Crystal record: Co2AlSb (Pmn21)

Co2AlSb was modelled from Ni2AlSb (Pmn21; itself made from NiSi by substitution) by replacing Ni by Co.

The geometry is from PBE (VASP, 500 eV cutoff) under symmetry constraints. Single-point runs followed with r2SCAN+rVV10 (VASP). Values from the machine-learned potential MACE-MPA-0 follow a separate relaxation.

Computing times, on virtual CPUs of a shared server
Method | k-points | One run
PBE (VASP) | 9×7×7 | 2.1 min on 1 CPU
r2SCAN+rVV10 (VASP) | 9×7×7 | 7.3 min on 4 CPUs
MACE-MPA-0 | n/a | under 1 s on 1 CPU
One run is the wall time to compute the 8-atom cell from scratch, at fixed geometry with those k-points, plus any analysis of its bands, orbitals and charges, which differs between methods.

The density of states is a broadened average over interpolated bands, and can be 20% or more from the value at the Fermi level itself. The properties listed below are for a state with no moment on Co.

{"space_group": "Pmn21 (No. 31)", "abc_angstrom": [3.991, 5.482, 5.201], "angles": [90, 90, 90], "sites": [["Al", "2a", 0, 0.9249, 0.3678], ["Co", "2a", 0, 0.7917, 0.8419], ["Co", "2a", 0, 0.2723, 0.6636], ["Sb", "2a", 0, 0.4101, 0.1267]]}

Property | Method and value
Formation energy (eV/atom) | PBE gives −0.152, MACE-MPA-0 gives −0.157
Volume per atom (Å³) | PBE gives 14.22, MACE-MPA-0 gives 14.23
Bulk modulus (GPa) | MACE-MPA-0 gives 135
Density of states at E_F (states/eV per atom) | PBE gives 0.75, r2SCAN+rVV10 gives 0.68

It has no band gap in PBE, and the states at the Fermi level are mainly Co d.

At 0 K, MACE-MPA-0 finds no imaginary vibration in a supercell of 64 atoms.